Relaxed structures: SrCaHfTiO6

In SrCaHfTiO6, every Hf atom was replaced by Zr or Nb. Each began in the structure of SrCaHfTiO6, and the atoms and the lattice relaxed within its symmetry.

SrCaHfTiO6 (F-43m), unstable to distortion according to a learned potential, relaxed in PBE (GPAW):
{"group": "F-43m", "cell": {"a": 8.051}, "sites": [["Ca", "4d", 0.25, 0.25, 0.75], ["Hf", "4a", 0, 0, 0], ["O", "24f", 0, 0, 0.2566], ["Sr", "4c", 0.25, 0.25, 0.25], ["Ti", "4b", 0, 0, 0.5]]}

SrCaNbTiO6 (F-43m), unstable to distortion according to a learned potential, relaxed in PBE (GPAW) (doubtful):
{"group": "F-43m", "cell": {"a": 7.953}, "sites": [["Ca", "4d", 0.25, 0.25, 0.75], ["Nb", "4a", 0, 0, 0], ["O", "24f", 0, 0, 0.2511], ["Sr", "4c", 0.25, 0.25, 0.25], ["Ti", "4b", 0, 0, 0.5]]}
